Trigonal In5N2As2Sb from first principles

This crystal was modelled from Ga5N2As2Sb (R3m; itself made from GaAs by substitution) by replacing Ga by In.

Method
We optimised the atoms and lattice with plane-wave r2SCAN in our DFT code, keeping the symmetry. For comparison we relaxed it with PBEsol (our DFT code) and the machine-learned potential PET-OMAD-S.

Computing times, on virtual CPUs of a shared AMD EPYC server
Method | k-points | One run
r2SCAN (our DFT code) | 7×7×7 | 2.1 min on 1 CPU
r2SCAN (VASP) | 7×7×7 | not given
PBEsol (our DFT code) | 7×7×7 | 82 s on 1 CPU
HLE17 (VASP) | 7×7×7 | not given
r2SCAN+SOC (our DFT code) | 7×7×7 | 3.2 min on 2 CPUs
HISS+SOC (our DFT code) | 4×4×4 | 6.7 min on 8 CPUs
HSE06 (our DFT code) | 7×7×7 | 2 min on 12 CPUs
PET-OMAD-S | n/a | under 1 s on 1 CPU
One run is the wall time to compute the 10-atom cell from scratch, at fixed geometry with those k-points, plus any analysis of its bands, orbitals and charges, which differs between methods.

Properties
Property | r2SCAN | PBEsol | PET-OMAD-S
Formation energy (eV/atom) | 0.036 | 0.160 | 0.149
Volume per atom (Å³) | 23.90 | 23.57 | 23.61
Bulk modulus (GPa) | n/a | 64 | 62
Shear modulus (GPa) | n/a | 25 | 19
Debye temperature from elasticity (K) | n/a | 235 | 203
Highest TO phonon at Γ (cm⁻¹) | 520 | 503 | 492

It has no band gap in r2SCAN. It has none in HSE06 either.

Stability
At 0 K, r2SCAN finds no imaginary vibration at the zone centre, though PET-OMAD-S finds a vibration that is very soft or unstable. In r2SCAN it is unstable against its elements.

Structure
The crystal is trigonal (R3m). Its primitive cell in POSCAR format:
In5N2As2Sb
1.0
2.0123 3.4854 0
-2.0123 3.4854 0
0 -2.3236 17.04
N In As Sb
2 5 2 1
Direct
0.5451 0.5451 0.6352
0.1592 0.1592 0.4776
0.9927 0.9927 0.9781
0.5873 0.5873 0.762
0.2017 0.2017 0.6051
0.8169 0.8169 0.4507
0.3979 0.3979 0.1937
0.942 0.942 0.8261
0.3474 0.3474 0.0422
0.7597 0.7597 0.2792